Relaxed structures from a DFT study of Ge on Al's site in AlSb (F-43m)

They can include metastable forms and reference structures, such as a clean host or a free molecule. Learned potentials proposed many of the starting structures, and made any amorphous part.

A periodic cell (Al63GeSb64, charge -1), relaxed in r2SCAN+rVV10:
128
Lattice="-12.3163 0 12.3163 0 12.3163 12.3163 -12.3163 12.3163 0" pbc="T T T"
Al -3.067 3.066 0.01
Al -6.168 3.094 3.082
Al -0.012 3.051 3.052
Al -9.249 6.19 3.068
Sb -4.621 4.631 4.622
Sb -7.697 7.716 4.617
Sb -10.788 10.778 4.606
Sb -13.877 13.865 4.62
Al -12.329 12.316 6.143
Al -9.243 15.382 6.141
Al -12.311 18.448 6.143
Al -9.236 3.095 6.152
Al -3.077 3.096 6.167
Al -6.157 6.174 6.16
Al -9.241 9.256 6.154
Al -18.471 12.314 6.157
Al -6.157 12.314 6.156
Sb -7.693 4.631 7.698
Sb -10.774 7.708 7.692
Sb -4.613 7.71 7.703
Sb -13.861 10.778 7.693
Sb -7.689 10.778 7.706
Sb -16.936 13.87 7.692
Sb -10.787 13.85 7.691
Sb -13.86 16.953 7.711
Al -6.144 3.096 9.238
Al -9.233 6.172 9.238
Al -12.317 9.241 9.237
Al -21.491 12.314 9.181
Al -15.397 12.325 9.23
Al -9.235 12.322 9.236
Al -12.312 15.404 9.234
Al -6.15 15.385 9.24
Al -12.307 3.067 9.254
Al -6.142 9.251 9.253
Al -15.376 18.509 9.255
Sb -10.768 4.627 10.768
Sb -13.85 7.686 10.773
Sb -7.686 7.704 10.781
Sb -16.93 10.77 10.761
Sb -10.77 10.779 10.782
Sb -4.606 10.784 10.797
Sb -20.006 13.867 10.758
Sb -13.853 13.865 10.774
Sb -7.694 13.852 10.789
Sb -10.779 16.949 10.779
Sb -16.918 16.953 10.772
Sb -13.84 20.062 10.789
Al -9.255 3.06 12.304
Al -12.314 6.146 12.319
Al -15.389 9.236 12.311
Al -9.233 9.234 12.326
Al -18.477 12.314 12.296
Al -12.312 12.324 12.318
Al -6.151 12.316 12.336
Al -15.393 15.404 12.318
Al -9.236 15.405 12.315
Al -18.484 18.453 12.321
Al -12.315 18.498 12.318
Al -6.143 18.455 12.316
Ge -12.317 24.503 12.304
Al -15.415 21.55 12.363
Sb -20.015 10.777 13.838
Sb -16.934 13.85 13.844
Sb -23.099 13.871 13.84
Sb -20.028 16.911 13.841
Sb -10.784 20.058 13.847
Sb -13.865 4.626 13.864
Sb -16.937 7.706 13.855
Sb -10.773 7.686 13.862
Sb -13.846 10.777 13.858
Sb -7.696 10.774 13.874
Sb -10.772 13.867 13.862
Sb -4.623 13.866 13.876
Sb -13.851 16.948 13.856
Sb -7.709 16.952 13.861
Sb -16.955 19.986 13.854
Sb -13.993 23.049 13.99
Al -15.394 6.171 15.4
Al -12.305 9.236 15.404
Al -18.474 9.255 15.39
Al -21.576 12.317 15.364
Al -15.391 12.32 15.396
Al -9.232 12.324 15.405
Al -18.485 15.383 15.388
Al -12.316 15.405 15.4
Al -21.557 18.441 15.392
Al -15.405 18.468 15.405
Al -18.47 21.538 15.405
Al -12.359 21.551 15.414
Al -15.453 24.628 15.451
Sb -13.85 7.704 16.946
Sb -16.923 10.777 16.941
Sb -10.762 10.777 16.946
Sb -20.022 13.835 16.922
Sb -13.844 13.853 16.942
Sb -7.694 13.87 16.942
Sb -23.109 16.904 16.913
Sb -16.939 16.913 16.936
Sb -10.771 16.953 16.927
Sb -20.023 19.994 16.927
Sb -13.852 19.987 16.954
Sb -16.965 23.087 16.962
Al -15.378 9.249 18.491
Al -12.298 12.32 18.488
Al -15.392 15.386 18.486
Al -18.474 18.463 18.473
Al -12.317 18.46 18.487
Al -21.543 21.539 18.481
Al -15.401 21.544 18.469
Sb -13.836 10.783 20.029
Sb -16.93 13.838 20.02
Sb -10.755 13.868 20.016
Sb -20.013 16.912 20.006
Sb -13.842 16.916 20.024
Sb -23.094 19.981 19.989
Sb -16.927 19.999 20.02
Sb -19.982 23.09 19.982
Al -21.543 18.466 21.542
Al -24.582 21.547 21.531
Al -18.48 21.541 21.545
Al -15.373 12.326 21.577
Al -15.392 18.448 21.557
Sb -22.946 23.04 22.952
Sb -13.86 13.892 23.093
Sb -16.925 16.913 23.104
Sb -19.991 19.98 23.096
Al -21.526 21.545 24.59

A periodic cell (Al26GeSb27, charge +1), relaxed in HSE06:
54
Lattice="9.2372 0 -9.2372 0 9.2372 -9.2372 9.2372 9.2372 0" pbc="T T T"
Sb 10.801 10.796 -16.907
Sb 13.865 13.867 -16.925
Sb 16.938 16.932 -16.937
Sb 13.859 10.792 -13.852
Sb 16.926 13.866 -13.862
Sb 13.857 16.935 -13.856
Sb 10.777 7.7 -13.837
Sb 7.699 10.773 -13.846
Sb 10.787 13.865 -13.848
Al 6.16 6.165 -12.313
Al 9.236 9.238 -12.304
Al 12.31 12.313 -12.306
Sb 10.77 4.63 -10.771
Sb 7.696 7.701 -10.776
Sb 13.838 7.697 -10.776
Sb 4.626 10.774 -10.771
Sb 10.775 10.778 -10.774
Sb 16.914 10.79 -10.801
Sb 7.695 13.837 -10.778
Sb 13.847 13.868 -10.784
Sb 10.773 16.932 -10.775
Ge 9.241 0.026 -9.234
Al 6.144 3.091 -9.214
Al 3.086 6.153 -9.201
Al 9.236 6.172 -9.236
Al 6.168 9.238 -9.235
Al 12.306 9.237 -9.236
Al 9.239 12.309 -9.234
Sb 7.701 4.628 -7.705
Sb 4.635 7.7 -7.695
Sb 10.777 7.699 -7.697
Sb 7.7 10.777 -7.698
Sb 13.847 10.773 -7.702
Sb 10.78 13.842 -7.694
Al 6.153 0.022 -6.152
Al 3.085 3.073 -6.153
Al 6.155 6.144 -6.156
Al 12.315 6.166 -6.159
Al 9.238 9.235 -6.167
Al 6.167 12.313 -6.165
Al 9.207 3.094 -6.142
Al 0.034 6.152 -6.149
Al 3.096 9.2 -6.138
Sb 4.618 4.614 -4.619
Sb 7.699 7.694 -4.635
Sb 10.775 10.772 -4.628
Al 3.086 0.022 -3.084
Al 0.028 3.091 -3.094
Al 6.151 3.073 -3.083
Al 3.081 6.145 -3.081
Al 9.205 6.146 -3.083
Al 6.144 9.194 -3.094
Al 3.092 3.095 -0.024
Al 6.154 6.15 -0.034

A periodic cell (Al26GeSb27, charge -1), relaxed in HSE06:
54
Lattice="9.2372 0 -9.2372 0 9.2372 -9.2372 9.2372 9.2372 0" pbc="T T T"
Al 12.214 12.215 -18.359
Al 15.365 15.376 -18.416
Sb 10.513 10.561 -17.197
Sb 13.81 13.814 -16.937
Sb 16.883 16.913 -16.861
Al 12.198 9.379 -15.515
Al 9.354 12.22 -15.496
Al 9.253 6.172 -15.364
Al 15.382 12.332 -15.377
Al 12.342 15.385 -15.371
Al 6.17 9.276 -15.343
Sb 10.811 7.748 -13.874
Sb 7.741 10.83 -13.851
Sb 13.815 10.777 -13.895
Sb 10.775 13.821 -13.899
Sb 16.952 13.848 -13.83
Sb 13.883 16.944 -13.824
Al 6.189 6.163 -12.286
Al 12.321 6.201 -12.294
Al 3.129 9.275 -12.298
Al 9.252 9.251 -12.317
Al 15.391 9.328 -12.323
Al 6.185 12.34 -12.291
Al 12.334 12.336 -12.329
Al 9.297 15.381 -12.34
Sb 7.723 7.719 -10.751
Sb 13.888 7.735 -10.759
Sb 10.796 10.798 -10.769
Sb 7.72 13.893 -10.753
Sb 13.881 13.852 -10.758
Sb 10.847 16.919 -10.817
Sb 10.824 4.622 -10.74
Sb 4.626 10.831 -10.734
Sb 16.962 10.816 -10.743
Al 6.187 3.095 -9.191
Al 3.111 6.174 -9.218
Al 9.256 6.154 -9.219
Al 6.158 9.252 -9.222
Al 12.328 9.251 -9.22
Al 9.251 12.331 -9.225
Sb 4.604 7.748 -7.661
Sb 10.799 7.706 -7.675
Sb 7.708 10.799 -7.68
Sb 13.865 10.796 -7.669
Sb 10.792 13.88 -7.682
Sb 7.736 4.626 -7.648
Al 3.105 3.117 -6.132
Al 6.182 6.202 -6.149
Al 9.256 9.253 -6.146
Sb 4.645 4.665 -4.59
Sb 7.72 7.735 -4.587
Sb 10.807 10.796 -4.606
Al 0.042 3.091 -3.047
Ge 8.272 8.221 -0.958

A periodic cell (Al26GeSb27, charge -2, net moment 1 μB), relaxed in HSE06:
54
Lattice="9.2372 0 -9.2372 0 9.2372 -9.2372 9.2372 9.2372 0" pbc="T T T"
Al 12.2 12.209 -18.372
Al 15.352 15.372 -18.395
Sb 10.519 10.544 -17.194
Sb 13.797 13.795 -16.932
Sb 16.876 16.931 -16.865
Al 12.219 9.39 -15.493
Al 9.344 12.212 -15.51
Al 9.229 6.179 -15.373
Al 6.15 9.258 -15.353
Al 15.37 12.314 -15.362
Al 12.333 15.379 -15.378
Sb 10.799 7.75 -13.88
Sb 7.722 10.834 -13.866
Sb 10.78 13.8 -13.909
Sb 13.869 10.726 -13.84
Sb 16.95 13.847 -13.834
Sb 13.88 16.94 -13.834
Al 9.322 15.379 -12.352
Al 6.182 6.159 -12.294
Al 12.306 6.205 -12.297
Al 3.127 9.256 -12.32
Al 9.241 9.26 -12.329
Al 12.348 12.315 -12.34
Al 6.184 12.35 -12.292
Al 15.482 9.276 -12.226
Sb 10.813 4.625 -10.755
Sb 7.715 7.724 -10.76
Sb 4.612 10.834 -10.751
Sb 10.783 10.806 -10.776
Sb 13.877 13.85 -10.762
Sb 7.721 13.912 -10.755
Sb 10.847 16.943 -10.824
Sb 13.867 7.721 -10.742
Sb 17.038 10.799 -10.669
Al 6.18 3.076 -9.205
Al 9.246 6.15 -9.225
Al 3.104 6.183 -9.245
Al 12.307 9.248 -9.228
Al 6.147 9.26 -9.231
Al 9.244 12.34 -9.23
Sb 7.718 4.622 -7.658
Sb 10.787 7.705 -7.684
Sb 4.598 7.751 -7.672
Sb 7.7 10.806 -7.687
Sb 13.849 10.8 -7.676
Sb 10.785 13.896 -7.691
Al 6.179 6.205 -6.163
Al 9.247 9.249 -6.159
Al 3.094 3.121 -6.141
Sb 4.638 4.673 -4.598
Sb 7.731 7.722 -4.6
Sb 10.801 10.799 -4.619
Al 0.033 3.074 -3.051
Ge 8.239 8.142 -0.991

A periodic cell (Al26GeSb27, net moment 1 μB), relaxed in HSE06:
54
Lattice="9.2372 0 -9.2372 0 9.2372 -9.2372 9.2372 9.2372 0" pbc="T T T"
Al 15.387 15.391 -18.46
Sb 10.775 10.795 -16.938
Sb 13.847 13.845 -16.93
Sb 16.87 16.923 -16.86
Al 9.229 6.153 -15.383
Sb 10.773 7.696 -13.855
Sb 7.691 10.781 -13.851
Sb 13.853 10.773 -13.858
Sb 10.779 13.845 -13.864
Sb 13.857 16.916 -13.854
Sb 16.93 13.848 -13.849
Al 6.165 6.157 -12.31
Al 3.11 9.24 -12.342
Al 9.236 9.24 -12.317
Al 6.164 12.326 -12.309
Al 12.313 12.309 -12.313
Al 9.251 15.392 -12.321
Sb 10.779 4.629 -10.778
Sb 7.701 7.705 -10.773
Sb 13.861 7.698 -10.77
Sb 4.624 10.781 -10.782
Sb 10.771 10.777 -10.769
Sb 16.926 10.816 -10.783
Sb 13.862 13.848 -10.782
Sb 7.701 13.875 -10.771
Sb 10.854 16.922 -10.838
Al 6.154 3.084 -9.223
Al 3.093 6.151 -9.245
Al 9.238 6.162 -9.236
Al 6.157 9.239 -9.236
Al 12.319 9.239 -9.234
Al 9.238 12.326 -9.235
Ge 9.226 18.424 -9.248
Sb 7.695 4.628 -7.695
Sb 4.619 7.696 -7.7
Sb 10.775 7.704 -7.698
Sb 7.705 10.776 -7.701
Sb 13.854 10.781 -7.691
Sb 10.777 13.873 -7.698
Al 3.075 3.086 -6.16
Al 9.22 3.076 -6.16
Al 6.158 6.162 -6.152
Al 12.311 6.155 -6.161
Al 3.072 9.225 -6.165
Al 9.24 9.239 -6.152
Al 6.161 12.309 -6.16
Al 6.13 0.003 -6.128
Sb 4.619 4.622 -4.617
Sb 7.704 7.698 -4.612
Sb 10.784 10.78 -4.617
Al 0.014 3.084 -3.081
Al 3.084 6.163 -3.079
Al 6.163 9.231 -3.073
Al 3.078 3.077 -0.015

A periodic cell (Al26GeSb27, charge -3), relaxed in HSE06:
54
Lattice="9.2372 0 -9.2372 0 9.2372 -9.2372 9.2372 9.2372 0" pbc="T T T"
Al 15.436 15.439 -18.306
Sb 17.125 17.11 -17.117
Sb 13.775 13.751 -17.026
Sb 10.536 10.647 -16.9
Al 15.496 18.399 -15.498
Al 12.225 9.292 -15.377
Al 15.354 12.358 -15.375
Al 12.322 15.32 -15.428
Al 18.32 15.447 -15.432
Al 9.202 12.3 -15.34
Sb 13.945 16.866 -13.967
Sb 10.754 7.647 -13.859
Sb 7.672 10.763 -13.832
Sb 13.836 10.77 -13.832
Sb 16.982 13.782 -13.801
Sb 10.73 13.887 -13.825
Al 12.455 18.424 -12.431
Al 12.28 6.136 -12.264
Al 9.231 9.211 -12.317
Al 6.222 12.337 -12.287
Al 12.294 12.328 -12.309
Al 15.4 15.338 -12.325
Al 15.384 9.304 -12.212
Al 18.413 12.118 -12.168
Sb 10.88 16.978 -10.853
Sb 7.688 7.666 -10.759
Sb 4.657 10.784 -10.808
Sb 10.76 10.77 -10.758
Sb 10.741 4.566 -10.749
Sb 13.87 7.655 -10.738
Sb 7.7 13.93 -10.736
Sb 13.793 13.895 -10.743
Sb 16.903 10.685 -10.539
Al 9.204 6.093 -9.214
Al 3.068 6.222 -9.199
Al 6.169 9.248 -9.238
Al 12.314 9.211 -9.223
Al 2.902 12.056 -9.232
Al 15.283 12.298 -9.227
Al 9.238 12.352 -9.222
Sb 7.63 4.596 -7.663
Sb 10.747 7.665 -7.689
Sb 4.603 7.765 -7.651
Sb 7.693 10.804 -7.676
Sb 13.816 10.764 -7.654
Sb 10.754 13.918 -7.67
Al 12.289 12.328 -6.172
Al 6.131 6.177 -6.127
Al 9.244 9.246 -6.143
Sb 4.604 4.618 -4.583
Sb 7.653 7.761 -4.59
Sb 10.794 10.783 -4.601
Al 9.224 6.234 -3.059
Ge 1.245 1.062 -1.261

A periodic cell (Al26GeSb27, charge +1), relaxed in DD-RSH-CAM:
54
Lattice="9.2372 0 -9.2372 0 9.2372 -9.2372 9.2372 9.2372 0" pbc="T T T"
Sb 10.801 10.796 -16.907
Sb 13.865 13.867 -16.925
Sb 16.938 16.932 -16.937
Sb 13.859 10.792 -13.852
Sb 16.926 13.866 -13.862
Sb 13.857 16.935 -13.856
Sb 10.777 7.7 -13.837
Sb 7.699 10.773 -13.846
Sb 10.787 13.865 -13.848
Al 6.16 6.165 -12.313
Al 9.236 9.238 -12.304
Al 12.31 12.313 -12.306
Sb 10.77 4.63 -10.771
Sb 7.696 7.701 -10.776
Sb 13.838 7.697 -10.776
Sb 4.626 10.774 -10.771
Sb 10.775 10.778 -10.774
Sb 16.914 10.79 -10.801
Sb 7.695 13.837 -10.778
Sb 13.847 13.868 -10.784
Sb 10.773 16.932 -10.775
Ge 9.241 0.026 -9.234
Al 6.144 3.091 -9.214
Al 3.086 6.153 -9.201
Al 9.236 6.172 -9.236
Al 6.168 9.238 -9.235
Al 12.306 9.237 -9.236
Al 9.239 12.309 -9.234
Sb 7.701 4.628 -7.705
Sb 4.635 7.7 -7.695
Sb 10.777 7.699 -7.697
Sb 7.7 10.777 -7.698
Sb 13.847 10.773 -7.702
Sb 10.78 13.842 -7.694
Al 6.153 0.022 -6.152
Al 3.085 3.073 -6.153
Al 6.155 6.144 -6.156
Al 12.315 6.166 -6.159
Al 9.238 9.235 -6.167
Al 6.167 12.313 -6.165
Al 9.207 3.094 -6.142
Al 0.034 6.152 -6.149
Al 3.096 9.2 -6.138
Sb 4.618 4.614 -4.619
Sb 7.699 7.694 -4.635
Sb 10.775 10.772 -4.628
Al 3.086 0.022 -3.084
Al 0.028 3.091 -3.094
Al 6.151 3.073 -3.083
Al 3.081 6.145 -3.081
Al 9.205 6.146 -3.083
Al 6.144 9.194 -3.094
Al 3.092 3.095 -0.024
Al 6.154 6.15 -0.034

A periodic cell (Al26GeSb27, charge -1), relaxed in DD-RSH-CAM:
54
Lattice="9.2372 0 -9.2372 0 9.2372 -9.2372 9.2372 9.2372 0" pbc="T T T"
Al 12.209 12.21 -18.355
Al 15.365 15.376 -18.414
Sb 10.498 10.547 -17.212
Sb 13.807 13.812 -16.939
Sb 16.884 16.916 -16.859
Al 12.193 9.384 -15.52
Al 9.358 12.215 -15.501
Al 9.254 6.173 -15.363
Al 15.381 12.332 -15.377
Al 12.342 15.384 -15.371
Al 6.17 9.278 -15.341
Sb 10.814 7.751 -13.875
Sb 7.743 10.833 -13.851
Sb 13.813 10.776 -13.896
Sb 10.773 13.82 -13.902
Sb 16.952 13.848 -13.83
Sb 13.883 16.944 -13.824
Al 6.189 6.162 -12.285
Al 12.322 6.202 -12.293
Al 3.131 9.278 -12.298
Al 9.252 9.251 -12.317
Al 15.392 9.331 -12.321
Al 6.186 12.34 -12.29
Al 12.334 12.336 -12.33
Al 9.299 15.382 -12.34
Sb 7.723 7.719 -10.751
Sb 13.89 7.736 -10.758
Sb 10.796 10.798 -10.77
Sb 7.721 13.896 -10.753
Sb 13.881 13.852 -10.757
Sb 10.849 16.923 -10.815
Sb 10.826 4.621 -10.738
Sb 4.626 10.833 -10.732
Sb 16.967 10.817 -10.738
Al 6.188 3.096 -9.189
Al 3.112 6.174 -9.217
Al 9.257 6.153 -9.219
Al 6.158 9.251 -9.222
Al 12.327 9.251 -9.221
Al 9.251 12.33 -9.226
Sb 10.799 7.705 -7.675
Sb 4.603 7.751 -7.658
Sb 7.707 10.799 -7.68
Sb 13.865 10.796 -7.669
Sb 10.792 13.88 -7.682
Sb 7.738 4.625 -7.646
Al 3.105 3.117 -6.131
Al 6.182 6.202 -6.149
Al 9.256 9.253 -6.147
Sb 4.646 4.665 -4.59
Sb 7.72 7.736 -4.584
Sb 10.807 10.796 -4.606
Al 0.044 3.091 -3.046
Ge 8.269 8.217 -0.96

A periodic cell (Al26GeSb27, charge -2, net moment 1 μB), relaxed in DD-RSH-CAM:
54
Lattice="9.2372 0 -9.2372 0 9.2372 -9.2372 9.2372 9.2372 0" pbc="T T T"
Al 12.195 12.205 -18.369
Al 15.351 15.368 -18.394
Sb 10.507 10.532 -17.206
Sb 13.794 13.793 -16.932
Sb 16.881 16.93 -16.866
Al 12.215 9.393 -15.498
Al 9.347 12.207 -15.515
Al 9.235 6.178 -15.37
Al 6.152 9.263 -15.354
Al 15.37 12.313 -15.363
Al 12.332 15.379 -15.378
Sb 10.802 7.755 -13.88
Sb 7.725 10.837 -13.866
Sb 10.779 13.798 -13.912
Sb 13.866 10.728 -13.843
Sb 16.95 13.848 -13.836
Sb 13.88 16.941 -13.833
Al 9.323 15.375 -12.353
Al 6.183 6.158 -12.293
Al 12.307 6.205 -12.297
Al 3.126 9.261 -12.319
Al 9.241 9.259 -12.329
Al 12.347 12.315 -12.34
Al 6.183 12.351 -12.293
Al 15.478 9.283 -12.23
Sb 10.816 4.625 -10.753
Sb 7.716 7.724 -10.759
Sb 10.783 10.806 -10.776
Sb 7.722 13.912 -10.754
Sb 13.875 13.851 -10.762
Sb 10.845 16.941 -10.82
Sb 13.872 7.722 -10.743
Sb 4.613 10.837 -10.748
Sb 17.041 10.8 -10.666
Al 6.179 3.078 -9.203
Al 9.246 6.148 -9.225
Al 3.107 6.181 -9.239
Al 12.307 9.248 -9.229
Al 6.148 9.259 -9.231
Al 9.245 12.338 -9.229
Sb 7.72 4.622 -7.655
Sb 10.786 7.705 -7.684
Sb 4.598 7.755 -7.669
Sb 7.7 10.806 -7.688
Sb 13.848 10.801 -7.677
Sb 10.784 13.895 -7.691
Al 6.179 6.205 -6.162
Al 9.247 9.249 -6.158
Al 3.095 3.122 -6.14
Sb 4.638 4.675 -4.598
Sb 7.731 7.723 -4.596
Sb 10.8 10.8 -4.62
Al 0.035 3.076 -3.053
Ge 8.235 8.136 -0.995

A periodic cell (Al26GeSb27, net moment 1 μB), relaxed in DD-RSH-CAM:
54
Lattice="9.2372 0 -9.2372 0 9.2372 -9.2372 9.2372 9.2372 0" pbc="T T T"
Al 15.387 15.391 -18.46
Sb 10.775 10.795 -16.938
Sb 13.847 13.845 -16.931
Sb 16.87 16.925 -16.86
Al 9.229 6.153 -15.383
Sb 10.773 7.696 -13.855
Sb 7.691 10.781 -13.851
Sb 13.853 10.773 -13.858
Sb 10.778 13.845 -13.864
Sb 13.857 16.916 -13.854
Sb 16.931 13.848 -13.849
Al 6.165 6.156 -12.31
Al 3.111 9.24 -12.342
Al 9.236 9.24 -12.317
Al 6.164 12.326 -12.309
Al 12.314 12.309 -12.313
Al 9.251 15.392 -12.321
Sb 10.779 4.63 -10.778
Sb 7.7 7.705 -10.774
Sb 13.861 7.698 -10.77
Sb 4.624 10.781 -10.782
Sb 10.771 10.777 -10.769
Sb 16.926 10.817 -10.783
Sb 13.863 13.848 -10.782
Sb 7.701 13.875 -10.771
Sb 10.855 16.924 -10.838
Al 6.154 3.084 -9.221
Al 3.093 6.151 -9.245
Al 9.238 6.163 -9.236
Al 6.158 9.239 -9.237
Al 12.319 9.239 -9.234
Al 9.238 12.325 -9.235
Ge 9.225 18.423 -9.249
Sb 7.695 4.63 -7.695
Sb 4.62 7.696 -7.7
Sb 10.776 7.704 -7.698
Sb 7.705 10.776 -7.701
Sb 13.854 10.781 -7.69
Sb 10.777 13.873 -7.698
Al 3.075 3.085 -6.16
Al 9.219 3.075 -6.16
Al 6.158 6.161 -6.152
Al 12.312 6.155 -6.16
Al 3.072 9.224 -6.165
Al 9.24 9.239 -6.153
Al 6.161 12.309 -6.16
Al 6.129 0.004 -6.127
Sb 4.619 4.622 -4.617
Sb 7.704 7.698 -4.612
Sb 10.784 10.78 -4.617
Al 0.016 3.083 -3.08
Al 3.085 6.162 -3.079
Al 6.163 9.23 -3.073
Al 3.078 3.076 -0.017

A periodic cell (Al26GeSb27, charge -3), relaxed in DD-RSH-CAM:
54
Lattice="9.2372 0 -9.2372 0 9.2372 -9.2372 9.2372 9.2372 0" pbc="T T T"
Al 15.441 15.444 -18.302
Sb 17.138 17.124 -17.131
Sb 13.776 13.754 -17.028
Sb 10.529 10.637 -16.902
Al 15.501 18.398 -15.503
Al 12.226 9.29 -15.377
Al 15.354 12.359 -15.376
Al 12.321 15.319 -15.428
Al 18.317 15.45 -15.437
Al 9.201 12.3 -15.342
Sb 13.948 16.866 -13.969
Sb 10.754 7.646 -13.862
Sb 7.672 10.763 -13.832
Sb 13.837 10.77 -13.833
Sb 16.984 13.785 -13.802
Sb 10.729 13.886 -13.825
Al 12.453 18.421 -12.43
Al 12.282 6.138 -12.265
Al 9.232 9.21 -12.318
Al 6.22 12.337 -12.286
Al 12.294 12.327 -12.31
Al 15.399 15.338 -12.324
Al 15.385 9.301 -12.212
Al 18.409 12.121 -12.167
Sb 10.877 16.971 -10.852
Sb 7.688 7.667 -10.759
Sb 4.651 10.785 -10.805
Sb 10.76 10.769 -10.758
Sb 10.742 4.568 -10.75
Sb 13.873 7.655 -10.737
Sb 7.699 13.931 -10.734
Sb 13.793 13.894 -10.742
Sb 16.906 10.675 -10.532
Al 9.204 6.094 -9.214
Al 3.07 6.22 -9.194
Al 6.17 9.249 -9.237
Al 12.315 9.209 -9.224
Al 2.9 12.06 -9.227
Al 15.286 12.298 -9.225
Al 9.238 12.352 -9.221
Sb 7.631 4.597 -7.664
Sb 10.747 7.666 -7.689
Sb 4.605 7.767 -7.651
Sb 7.693 10.805 -7.676
Sb 13.816 10.764 -7.654
Sb 10.752 13.919 -7.668
Al 12.288 12.328 -6.17
Al 6.13 6.177 -6.127
Al 9.244 9.246 -6.144
Sb 4.604 4.618 -4.583
Sb 7.653 7.763 -4.592
Sb 10.791 10.784 -4.597
Al 9.219 6.232 -3.061
Ge 1.241 1.059 -1.257
